Relaxed structures: Fe2Pt3Ni

Superlattices of Fe2Pt3Ni and Fe2Pt3Co were built with (001) interfaces. Each has n planes of Ni and then n of Co, and n was varied. Each stands free: its atoms and lattice relaxed, so the two kinds of layer share one in-plane lattice. The two pure crystals are given unstrained, in the same structure.

Fe4Pt6CoNi (P4/mmm), 1 + 1 superlattice, spin-polarized, relaxed in PBEsol:
{"group": "P4/mmm", "cell": {"a": 2.678, "c": 22.153}, "sites": [["Co", "1a", 0, 0, 0], ["Fe", "2g", 0, 0, 0.167], ["Fe", "2g", 0, 0, 0.3351], ["Ni", "1b", 0, 0, 0.5], ["Pt", "2h", 0.5, 0.5, 0.0824], ["Pt", "2h", 0.5, 0.5, 0.2508], ["Pt", "2h", 0.5, 0.5, 0.4178]]}

Fe4Pt6CoNi (P4/mmm), 2 + 2 superlattice, spin-polarized, relaxed in r2SCAN:
{"group": "P4/mmm", "cell": {"a": 2.715, "c": 44.549}, "sites": [["Co", "2g", 0, 0, 0.1256], ["Fe", "2g", 0, 0, 0.0421], ["Fe", "2g", 0, 0, 0.209], ["Fe", "2g", 0, 0, 0.2932], ["Fe", "2g", 0, 0, 0.4579], ["Ni", "2g", 0, 0, 0.3755], ["Pt", "1c", 0.5, 0.5, 0], ["Pt", "1d", 0.5, 0.5, 0.5], ["Pt", "2h", 0.5, 0.5, 0.0842], ["Pt", "2h", 0.5, 0.5, 0.1668], ["Pt", "2h", 0.5, 0.5, 0.2511], ["Pt", "2h", 0.5, 0.5, 0.3349], ["Pt", "2h", 0.5, 0.5, 0.4162]]}

Fe4Pt6CoNi (P4/mmm), 2 + 2 superlattice, spin-polarized, relaxed in PBEsol:
{"group": "P4/mmm", "cell": {"a": 2.678, "c": 44.307}, "sites": [["Co", "2g", 0, 0, 0.1255], ["Fe", "2g", 0, 0, 0.042], ["Fe", "2g", 0, 0, 0.209], ["Fe", "2g", 0, 0, 0.2931], ["Fe", "2g", 0, 0, 0.458], ["Ni", "2g", 0, 0, 0.3755], ["Pt", "1c", 0.5, 0.5, 0], ["Pt", "1d", 0.5, 0.5, 0.5], ["Pt", "2h", 0.5, 0.5, 0.0843], ["Pt", "2h", 0.5, 0.5, 0.1668], ["Pt", "2h", 0.5, 0.5, 0.2509], ["Pt", "2h", 0.5, 0.5, 0.3344], ["Pt", "2h", 0.5, 0.5, 0.4166]]}

Fe2Pt3Co (P4/mmm), spin-polarized, relaxed in PBEsol:
{"group": "P4/mmm", "cell": {"a": 2.675, "c": 11.128}, "sites": [["Co", "1a", 0, 0, 0], ["Fe", "2g", 0, 0, 0.3326], ["Pt", "1d", 0.5, 0.5, 0.5], ["Pt", "2h", 0.5, 0.5, 0.164]]}
